Computed properties of Ge2BiSbTe4Se (Cm)

Ge2BiSbTe4Se was modelled from Ge2BiSbTe5 (Cm; itself made from Ge2Sb2Te5 by substitution) by replacing 20% of the Te by Se in an ordered pattern.

Method
VASP relaxed the cell in PBE, with PBE PAW potentials (Ge_d, Se, Sb, Te, Bi_d), a 500 eV cutoff, Gaussian smearing of 0.02 eV. A copy was also relaxed with the machine-learned potential MACE-MPA-0.

Computing times, on virtual CPUs of a shared server
Method | k-points | One run
PBE (VASP) | 5×5×4 | 4.4 min on 2 CPUs
HSEsol (VASP) | 3×3×2 | 6.6 min on 4 CPUs
MACE-MPA-0 | n/a | under 1 s on 1 CPU
One run is the wall time to compute the 9-atom cell from scratch, at fixed geometry with those k-points, plus any analysis of its bands, orbitals and charges, which differs between methods.

Spin-orbit coupling is left out of the properties listed below, though the crystal holds Bi and Te.

Structure
The crystal is monoclinic, Cm (No. 8), with a = 13.851 Å, b = 6.043 Å, c = 9.780 Å, β = 134.8°. Its sites are Ge 2a (0.4859, 0, 0.966), 2a (0.0670, 0, 0.788); Sb 2a (0.6838, 0, 0.568); Se 2a (0.8122, 0, 0.440); Te 2a (0.4086, 0, 0.198), 2a (0.0051, 0, 0.005), 2a (0.6074, 0, 0.814), 2a (0.2143, 0, 0.620); Bi 2a (0.3155, 0, 0.402). Ge has 1 Se at 2.67 to 3.52 and 5 Te at 2.77 to 3.42 Å; Bi has 2 Se at 3.05 and 4 Te at 3.05 to 3.28 Å; Sb has 1 Se at 2.80 and 5 Te at 2.86 to 3.36 Å.

Properties
Property | Method and value
Band gap (eV) | PBE gives 0.16
Formation energy (eV/atom) | PBE gives −0.120, MACE-MPA-0 gives −0.146
Volume per atom (Å³) | PBE gives 32.27, MACE-MPA-0 gives 32.32

The PBE gap is so narrow that the bands may be crossed or inverted.

Stability
At 0 K, MACE-MPA-0 finds it unstable, with imaginary vibration at the zone centre (down to 46i cm⁻¹).